Magnetic moments of Li2BeCrO4 (C2221)

The starting structure is that of Li2BeSiO4 (C2221), with Si replaced by Cr.

Method
VASP relaxed the atoms and the lattice in PBE+U, with PBE PAW potentials (Li_sv, Be, O, Cr_pv), a 520 eV cutoff, Gaussian smearing of 0.05 eV, U = 3.7 eV on Cr d and 5×5×4 k-points along the computed cell's own vectors. r2SCAN was run once at that geometry, with no U, from the same starting spins. Its potential for Cr has the 3p shell in the core. The spins are collinear and spin–orbit coupling is left out, so no moment has an orbital part. An atom's moment is the part within a sphere round it, so the atoms' moments needn't add up to the cell's. In a test, such moments on V to Ni lay typically 0.2 to 0.4 μB from measured ordered moments. In a test, a search of spin orders like the one below ended with antiparallel spins for three in four known antiferromagnets, and with parallel ones for seven in eight ferromagnets.

Computing times, on virtual CPUs of a shared server
Method | k-points | Work | Runs | Total CPU time
PBE+U (VASP) | 5×5×4 | 1 cell of 16 atoms, relaxed | 3 | 13 min
r2SCAN (VASP) | 5×5×4 | 1 cell of 16 atoms, fixed geometry | 1 | 12 min
A total includes any relaxation, mostly from another method's geometry, and further runs for band edges, spin states, other properties or references, whose cells and meshes can differ.

The PBE+U formation energy is against the pure elements, each relaxed by the same method but with no U on Cr. It includes the fitted corrections of Wang et al. (2021) that the Materials Project uses: −0.687 eV for each O and −1.999 eV for each Cr. In a test on known compounds, such values lay typically 0.05 eV per atom from measured enthalpies, and over 0.18 in one case of ten. It doesn't show whether the crystal is stable against other compounds.

Structure
The crystal is orthorhombic, C2221 (No. 20), with a = 7.116 Å, b = 7.264 Å, c = 6.248 Å. These and the sites are of the conventional cell, and the computed one has 16 atoms.

Element | Site | Position | Spin moment in PBE+U (μB) | Spin moment in r2SCAN (μB)
Li | 4a | 0.6769, 0, 0 | 0.00 | 0.00
Li | 4b | 0, 0.1917, 3/4 | 0.00 | 0.00
Be | 4a | 0.3195, 0, 0 | 0.01 | 0.02
O | 8c | 0.0335, 0.3208, 0.4820 | −0.02 | 0.00
O | 8c | 0.1921, 0.0174, 0.2196 | −0.01 | 0.01
Cr | 4b | 0, 0.1798, 1/4 | 2.00 | 1.88

Results
Property | Method and value
Net spin moment of the 16-atom cell | PBE+U gives 4.00 μB, r2SCAN gives 4.00 μB
Formation energy | PBE+U gives −2.405 eV/atom
Volume | PBE+U gives 10.09 Å³ per atom

In PBE+U the state given has parallel spins, and a gap at the computed k-points. Its spins started with sizes of 4 μB on Cr. The crystal was first relaxed from a start with parallel spins, and one other pattern of signs was then tried at that geometry. The first state is the one given. The other had antiparallel spins that cancel, and lay 4 meV per atom of Cr above it. So small a difference leaves the true order open. The relaxation kept the symmetry of the atoms and their starting spins. Any distortions of under 0.02 Å were then averaged out.